Relaxed structures: ScNi2Al3

In ScNi2Al3, one Ni atom in 16 was replaced by Cu, Zn or Au. All runs used one cell of 48 atoms, in which the atoms and the lattice relaxed.

Cu substituting for Ni in ScNi2Al3 (P63/mmc), 1 in 16, relaxed in r2SCAN:
{"group": "P3m1", "cell": {"a": 8.089, "c": 12.501}, "sites": [["Al", "1a", 0, 0, 0.6218], ["Al", "1a", 0, 0, 0.8812], ["Al", "1b", "1/3", "2/3", 0.5008], ["Al", "1b", "1/3", "2/3", 0.9969], ["Al", "1c", "2/3", "1/3", 0.1222], ["Al", "1c", "2/3", "1/3", 0.3768], ["Al", "3d", 0.1664, 0.3327, 0.3772], ["Al", "3d", 0.1706, 0.3412, 0.1226], ["Al", "3d", 0.333, 0.1665, 0.9994], ["Al", "3d", 0.3333, 0.1667, 0.4999], ["Al", "3d", 0.5003, 0.0006, 0.8753], ["Al", "3d", 0.5008, 0.0016, 0.6235], ["Cu", "1a", 0, 0, 0.0885], ["Ni", "1a", 0, 0, 0.4288], ["Ni", "1c", "2/3", "1/3", 0.5693], ["Ni", "1c", "2/3", "1/3", 0.9291], ["Ni", "3d", 0.0004, 0.5002, 0.4295], ["Ni", "3d", 0.1668, 0.3336, 0.5707], ["Ni", "3d", 0.1679, 0.3359, 0.9272], ["Ni", "3d", 0.5004, 0.0008, 0.0689], ["Sc", "1b", "1/3", "2/3", 0.2526], ["Sc", "1b", "1/3", "2/3", 0.7487], ["Sc", "3d", 0.3285, 0.1643, 0.7507], ["Sc", "3d", 0.3343, 0.1671, 0.2495]]}

Zn substituting for Ni in ScNi2Al3 (P63/mmc), 1 in 16, relaxed in r2SCAN:
{"group": "P3m1", "cell": {"a": 8.101, "c": 12.525}, "sites": [["Al", "1a", 0, 0, 0.6192], ["Al", "1a", 0, 0, 0.8871], ["Al", "1b", "1/3", "2/3", 0.5013], ["Al", "1b", "1/3", "2/3", 0.992], ["Al", "1c", "2/3", "1/3", 0.1174], ["Al", "1c", "2/3", "1/3", 0.38], ["Al", "3d", 0.1658, 0.3315, 0.3764], ["Al", "3d", 0.1739, 0.3478, 0.1215], ["Al", "3d", 0.33, 0.165, 0.9995], ["Al", "3d", 0.3331, 0.1666, 0.4999], ["Al", "3d", 0.5003, 0.0006, 0.8728], ["Al", "3d", 0.5012, 0.0024, 0.6237], ["Ni", "1a", 0, 0, 0.427], ["Ni", "1c", "2/3", "1/3", 0.57], ["Ni", "1c", "2/3", "1/3", 0.927], ["Ni", "3d", 0.0014, 0.5007, 0.4296], ["Ni", "3d", 0.167, 0.334, 0.5696], ["Ni", "3d", 0.1691, 0.3383, 0.925], ["Ni", "3d", 0.5006, 0.0012, 0.0658], ["Sc", "1b", "1/3", "2/3", 0.255], ["Sc", "1b", "1/3", "2/3", 0.7476], ["Sc", "3d", 0.3229, 0.1614, 0.751], ["Sc", "3d", 0.3438, 0.1719, 0.2493], ["Zn", "1a", 0, 0, 0.1242]]}

Au substituting for Ni in ScNi2Al3 (P63/mmc), 1 in 16, relaxed in r2SCAN:
{"group": "P3m1", "cell": {"a": 8.118, "c": 12.517}, "sites": [["Al", "1a", 0, 0, 0.6228], ["Al", "1a", 0, 0, 0.8775], ["Al", "1b", "1/3", "2/3", 0.5017], ["Al", "1b", "1/3", "2/3", 0.9946], ["Al", "1c", "2/3", "1/3", 0.1202], ["Al", "1c", "2/3", "1/3", 0.378], ["Al", "3d", 0.0007, 0.5004, 0.8741], ["Al", "3d", 0.1656, 0.3311, 0.3784], ["Al", "3d", 0.1773, 0.3545, 0.1248], ["Al", "3d", 0.3334, 0.1667, 0.5004], ["Al", "3d", 0.3384, 0.1692, 0.9954], ["Al", "3d", 0.5007, 0.0013, 0.623], ["Au", "1a", 0, 0, 0.0953], ["Ni", "1a", 0, 0, 0.4303], ["Ni", "1c", "2/3", "1/3", 0.5701], ["Ni", "1c", "2/3", "1/3", 0.9254], ["Ni", "3d", 0.0004, 0.5002, 0.4296], ["Ni", "3d", 0.1666, 0.3333, 0.5716], ["Ni", "3d", 0.1679, 0.3359, 0.9282], ["Ni", "3d", 0.5009, 0.0019, 0.0676], ["Sc", "1b", "1/3", "2/3", 0.2592], ["Sc", "1b", "1/3", "2/3", 0.7472], ["Sc", "3d", 0.3305, 0.1652, 0.7497], ["Sc", "3d", 0.3366, 0.1683, 0.2499]]}
